VMoPtNi (Pmmm)

The starting structure is a calculated one from the Alexandria database (agm005201979).

Structure relaxed by r2SCAN in our DFT code. Relaxed separately: the hybrid HSE06 (our DFT code).

Computing times, on virtual CPUs of a shared AMD EPYC server
Method | k-points | One run
r2SCAN (our DFT code) | 11×11×10 | 64 s on 1 CPU
TM (VASP) | 11×11×10 | not given
SCAN (VASP) | 11×11×10 | not given
HSE06 (our DFT code) | 9×9×8 | 54 s on 4 CPUs
HSEsol (our DFT code) | 9×9×8 | 54 s on 4 CPUs
One run is the wall time to compute the 4-atom cell from scratch, at fixed geometry with those k-points, plus any analysis of its bands, orbitals and charges, which differs between methods.

The properties listed below are for a state with no moment on Ni. The plasma energy is the unscreened one, from the bands' slopes on the Fermi surface, which was sampled on a fine grid of its own, and not on the k-mesh. It is not the plasmon's energy, which is shifted by transitions between bands. Among metals that have been measured, Drude fits to optical data mostly come within 10% of such values for simple and noble metals. They are up to about 40% lower for transition metals and their compounds, and lower still for strongly correlated ones. The mean over directions is a root mean square. Spin-orbit coupling can matter with Pt: in tests on metals with 5d elements, it lowered the plasma energy by 5% typically and 17% at most. The resistivity is only the part that phonons cause in a perfect, ordered crystal, by the Boltzmann equation with harmonic phonons and no thermal expansion. In tests, half of 74 compounds measured 1.1 to 2 times r2SCAN's value, or 1.2 to 2.1 times PBEsol's, in part from their defects. A quarter measured more, carbides often several times as much, and a few about a third less than was computed. Spin-orbit coupling is left out, and can matter with Pt: in tests with Ta, W, Re, Ir and Pt, leaving it out put the resistivity 4 to 36% low. The mean over directions is the inverse of the mean conductivity, and is near a polycrystal's value. HSE06 tends to make a metal's bands too wide and its moments too large, so a GGA is often nearer to measurement.

data_VMoPtNi
_symmetry_space_group_name_H-M 'Pmmm'
_symmetry_Int_Tables_number 47
_cell_length_a 3.597
_cell_length_b 3.777
_cell_length_c 3.956
_cell_angle_alpha 90
_cell_angle_beta 90
_cell_angle_gamma 90
loop_
_atom_site_label
_atom_site_fract_x
_atom_site_fract_y
_atom_site_fract_z
V1 0 0 0
Ni1 0 0.5 0.5
Mo1 0.5 0.5 0
Pt1 0.5 0 0.5

Formation energy (eV/atom): r2SCAN gives −0.291, HSE06 gives −0.267
Volume per atom (Å³): r2SCAN gives 13.44, HSE06 gives 13.28
Resistivity from phonons at 300 K (mean over directions), in μΩ cm: r2SCAN gives 21.9
Drude plasma energy (mean over directions), in eV: r2SCAN gives 5.35

It has no band gap in r2SCAN, and the states at the Fermi level are mainly V d, Mo d and Ni d. It has none in HSE06 or HSEsol either.

At 0 K, r2SCAN finds no imaginary vibration in a supercell of 192 atoms.